Relaxed structures: HfNi2Si2

In HfNi2Si2, one Hf atom in 5 was replaced by Sc or Zr. All runs used one cell of 25 atoms, in which the atoms and the lattice relaxed.

Sc substituting for Hf in HfNi2Si2 (I4/mmm), 1 in 5, relaxed in PBE (VASP):
{"group": "I4/m", "cell": {"a": 8.42, "c": 9.664}, "sites": [["Hf", "8h", 0.1009, 0.2995, 0.5], ["Ni", "4d", 0, 0.5, 0.25], ["Ni", "16i", 0.1005, 0.7994, 0.2505], ["Sc", "2a", 0, 0, 0], ["Si", "4e", 0, 0, 0.3805], ["Si", "16i", 0.0996, 0.3003, 0.1191]]}

Zr substituting for Hf in HfNi2Si2 (I4/mmm), 1 in 5, relaxed in PBE (VASP):
{"group": "I4/m", "cell": {"a": 8.402, "c": 9.691}, "sites": [["Hf", "8h", 0.1002, 0.3001, 0.5], ["Ni", "4d", 0, 0.5, 0.25], ["Ni", "16i", 0.1001, 0.7997, 0.2508], ["Si", "4e", 0, 0, 0.381], ["Si", "16i", 0.0998, 0.3, 0.1191], ["Zr", "2a", 0, 0, 0]]}
